Relaxed structures: Ga3Al5As7Sb

One point defect at a time was put into Ga3Al5As7Sb: Al vacancy (site 2 of 5); As vacancy (site 6 of 7); Al-on-As antisite (site 6 of 7). The perfect cell has 32 atoms. Its lattice was held, and the atoms relaxed.

Ga3Al5As7Sb (Cm), relaxed in r2SCAN:
{"group": "Cm", "cell": {"a": 13.447, "b": 4.058, "c": 14.052, "beta": 100.08}, "sites": [["Al", "2a", 0.0003, 0.5, 0.2614], ["Al", "2a", 0.2464, 0, 0.8727], ["Al", "2a", 0.251, 0, 0.3778], ["Al", "2a", 0.4941, 0.5, 0.9875], ["Al", "2a", 0.4976, 0, 0.7461], ["As", "2a", 0.0602, 0, 0.8362], ["As", "2a", 0.0624, 0.5, 0.5937], ["As", "2a", 0.0646, 0, 0.3502], ["As", "2a", 0.3093, 0.5, 0.9646], ["As", "2a", 0.311, 0, 0.7179], ["As", "2a", 0.3134, 0.5, 0.4699], ["As", "2a", 0.3159, 0, 0.2231], ["Ga", "2a", 0.0005, 0, 0.5029], ["Ga", "2a", 0.2491, 0.5, 0.6246], ["Ga", "2a", 0.2607, 0.5, 0.1268], ["Sb", "2a", 0.0634, 0.5, 0.0945]]}

Ga3Al5As7Sb (Cm), relaxed in PBEsol:
{"group": "Cm", "cell": {"a": 13.429, "b": 4.053, "c": 14.033, "beta": 100.08}, "sites": [["Al", "2a", 0.0002, 0.5, 0.2614], ["Al", "2a", 0.2465, 0, 0.8728], ["Al", "2a", 0.251, 0, 0.3778], ["Al", "2a", 0.4942, 0.5, 0.9875], ["Al", "2a", 0.4975, 0, 0.746], ["As", "2a", 0.0603, 0, 0.836], ["As", "2a", 0.0625, 0.5, 0.5936], ["As", "2a", 0.0646, 0, 0.3504], ["As", "2a", 0.3092, 0.5, 0.9648], ["As", "2a", 0.3107, 0, 0.7177], ["As", "2a", 0.3137, 0.5, 0.4701], ["As", "2a", 0.3156, 0, 0.2228], ["Ga", "2a", 0.0005, 0, 0.5031], ["Ga", "2a", 0.2491, 0.5, 0.6245], ["Ga", "2a", 0.2608, 0.5, 0.1268], ["Sb", "2a", 0.0636, 0.5, 0.0947]]}

A neutral Al vacancy (site 2 of 5) in Ga3Al5As7Sb (Cm), 32-atom cell, relaxed in r2SCAN:
31
Lattice="-6.7233 2.029 0.0033 0 8.1158 0 -4.2716 -2.029 -13.8332" pbc="T T T"
Sb -10.367 6.066 -12.522
Ga -7.78 6.106 -12.096
Ga -7.933 1.997 -11.949
Sb -4.018 -0.058 -11.849
As -7.046 -0.006 -10.871
As -7.262 4.073 -10.765
Al -4.857 4.038 -10.192
As -4.134 6.173 -9.223
As -4.214 1.943 -9.133
Al -8.408 8.12 -8.716
Al -8.54 4.09 -8.645
As -7.891 2.038 -7.383
As -7.857 6.112 -7.382
Ga -5.444 2.004 -6.982
Ga -5.399 6.159 -7.026
As -4.845 4.083 -5.722
As -4.879 8.125 -5.604
Ga -2.414 4.071 -5.252
Ga -2.431 0.002 -5.236
As -1.845 2.042 -3.935
As -1.869 6.085 -3.908
Al -6.119 4.072 -3.567
Al -6.161 8.103 -3.445
As -5.551 2.073 -2.209
As -5.592 6.033 -2.148
Al -3.12 2.036 -1.783
Al -3.135 6.07 -1.762
As -2.496 8.111 -0.523
As -2.621 4.049 -0.424
Al -0.101 0.079 -0.062
Al -0.187 3.937 -0.003

A neutral Al vacancy (site 2 of 5) in Ga3Al5As7Sb (Cm), 32-atom cell, relaxed in PBEsol:
31
Lattice="-6.7145 2.0266 0.0036 0 8.1065 0 -4.2654 -2.0266 -13.8139" pbc="T T T"
Al -4.445 1.887 -13.795
Sb -10.343 6.065 -12.493
Ga -7.757 6.113 -12.062
Ga -7.924 1.98 -11.911
Sb -4.007 -0.056 -11.757
As -6.987 -0.006 -10.829
As -7.244 4.068 -10.755
Al -4.842 4.028 -10.158
As -4.224 1.879 -9.165
As -4.147 6.212 -9.248
Al -8.412 8.117 -8.723
Al -8.54 4.082 -8.647
As -7.886 2.036 -7.378
As -7.865 6.109 -7.384
Ga -5.442 1.99 -6.993
Ga -5.406 6.163 -7.04
As -4.84 4.08 -5.752
As -4.878 8.114 -5.601
Ga -2.418 4.068 -5.251
Ga -2.431 0.001 -5.232
As -1.845 2.041 -3.938
As -1.873 6.077 -3.905
Al -6.107 4.069 -3.581
Al -6.156 8.091 -3.432
As -5.542 2.076 -2.208
As -5.585 6.019 -2.136
Al -3.109 2.035 -1.778
Al -3.125 6.061 -1.749
As -2.485 8.106 -0.511
As -2.62 4.039 -0.401
Al -0.087 0.106 -0.047

A neutral As vacancy (site 6 of 7) in Ga3Al5As7Sb (Cm), 32-atom cell, relaxed in r2SCAN:
31
Lattice="-6.7233 2.029 0.0033 0 8.1158 0 -4.2716 -2.029 -13.8332" pbc="T T T"
Sb -10.37 2.253 -12.756
Sb -10.4 6.056 -12.581
Ga -7.793 2.025 -12.137
Ga -7.832 6.085 -12.09
As -7.286 0.009 -10.779
As -7.315 4.045 -10.751
Al -4.868 0.074 -10.33
Al -4.922 4.025 -10.219
As -4.254 6.122 -9.057
As -4.287 2.016 -8.912
Al -8.552 4.05 -8.591
Al -8.539 8.116 -8.62
As -7.964 2.018 -7.288
As -7.914 6.088 -7.332
Ga -5.467 6.117 -6.874
Ga -5.543 1.98 -6.744
As -4.876 4.077 -5.576
As -4.963 8.056 -5.397
Ga -2.433 4.044 -5.188
Ga -2.469 0.016 -5.134
As -1.937 6.071 -3.859
As -1.764 2.058 -3.844
Al -6.005 4.114 -3.374
Al -6.253 7.983 -3.168
As -5.505 2.022 -2.202
Al -3.249 5.915 -1.765
Al -3.083 1.986 -1.736
Al -6.53 6.322 -0.777
As -2.35 4.006 -0.518
As -2.551 8.008 -0.525
Al -0.089 0.038 -0.139

A neutral As vacancy (site 6 of 7) in Ga3Al5As7Sb (Cm), 32-atom cell, relaxed in PBEsol:
31
Lattice="-6.7145 2.0266 0.0036 0 8.1065 0 -4.2654 -2.0266 -13.8139" pbc="T T T"
Sb -10.367 2.267 -12.768
Sb -10.392 6.038 -12.567
Ga -7.786 2.017 -12.132
Ga -7.819 6.07 -12.091
As -7.279 0.004 -10.776
As -7.318 4.034 -10.745
Al -4.857 0.086 -10.326
Al -4.923 4.014 -10.201
As -4.244 6.119 -9.055
As -4.285 2.015 -8.88
Al -8.536 4.048 -8.575
Al -8.519 8.104 -8.608
As -7.951 2.016 -7.268
As -7.884 6.083 -7.317
Ga -5.438 6.118 -6.862
Ga -5.537 1.986 -6.708
As -4.856 4.085 -5.551
As -4.943 8.053 -5.373
Ga -2.413 4.043 -5.175
Ga -2.444 0.03 -5.103
As -1.722 2.074 -3.817
As -1.948 6.064 -3.834
Al -5.94 4.19 -3.311
Al -6.249 7.977 -3.161
As -5.493 2.032 -2.206
Al -3.368 5.839 -1.794
Al -3.073 1.959 -1.722
Al -6.518 6.332 -0.823
As -2.579 7.939 -0.551
As -2.339 3.988 -0.521
Al -0.116 0.026 -0.157

A neutral Al-on-As antisite (site 6 of 7) in Ga3Al5As7Sb (Cm), 32-atom cell, spin-polarized, relaxed in r2SCAN:
32
Lattice="-6.7233 2.029 0.0033 0 8.1158 0 -4.2716 -2.029 -13.8332" pbc="T T T"
Sb -10.328 2.005 -12.477
Sb -10.34 6.087 -12.532
Ga -7.768 6.089 -12.078
Ga -7.762 2.031 -12.049
As -7.285 -0.006 -10.731
As -7.271 4.067 -10.741
Al -4.905 -0.015 -10.195
Al -4.889 4.068 -10.225
As -4.255 2.034 -9.019
As -4.261 6.079 -8.969
Al -8.55 4.061 -8.614
Al -8.549 8.114 -8.598
As -7.948 2.035 -7.343
As -7.958 6.082 -7.328
Ga -5.513 2.044 -6.919
Ga -5.532 6.076 -6.872
As -4.928 8.129 -5.666
As -4.917 4.05 -5.619
Ga -2.512 -0.013 -5.229
Ga -2.482 4.058 -5.188
As -1.909 1.998 -3.934
As -1.877 6.103 -3.924
Al -6.176 8.174 -3.565
Al -6.218 4.001 -3.532
As -5.502 2.026 -2.253
Al -5.44 6.09 -2.271
Al -3.086 2.028 -1.765
Al -2.992 6.12 -1.712
As -2.481 4.046 -0.469
As -2.413 8.161 -0.458
Al -6.731 2.042 -0.162
Al -0.096 4.017 -0.087

A neutral Al-on-As antisite (site 6 of 7) in Ga3Al5As7Sb (Cm), 32-atom cell, spin-polarized, relaxed in PBEsol:
32
Lattice="-6.7145 2.0266 0.0036 0 8.1065 0 -4.2654 -2.0266 -13.8139" pbc="T T T"
Sb -10.336 6.048 -12.53
Sb -10.328 1.988 -12.441
Ga -7.772 6.081 -12.06
Ga -7.762 2.031 -12.027
As -7.288 -0.007 -10.72
As -7.265 4.065 -10.73
Al -4.911 -0.022 -10.168
Al -4.881 4.067 -10.222
As -4.248 2.035 -9.016
As -4.259 6.066 -8.947
Al -8.538 4.058 -8.603
Al -8.539 8.108 -8.583
As -7.927 2.037 -7.329
As -7.945 6.077 -7.312
Ga -5.496 2.053 -6.916
Ga -5.525 6.069 -6.854
As -4.909 8.13 -5.676
As -4.906 4.048 -5.604
Ga -2.498 -0.013 -5.221
Ga -2.477 4.056 -5.177
As -1.904 2 -3.927
As -1.86 6.096 -3.917
Al -6.139 8.16 -3.574
Al -6.205 4.003 -3.518
Al -5.438 6.097 -2.255
As -5.494 2.025 -2.25
Al -3.084 2.038 -1.76
Al -2.975 6.123 -1.713
As -2.496 4.054 -0.461
As -2.419 8.161 -0.453
Al -6.724 2.027 -0.157
Al -0.09 3.972 -0.122
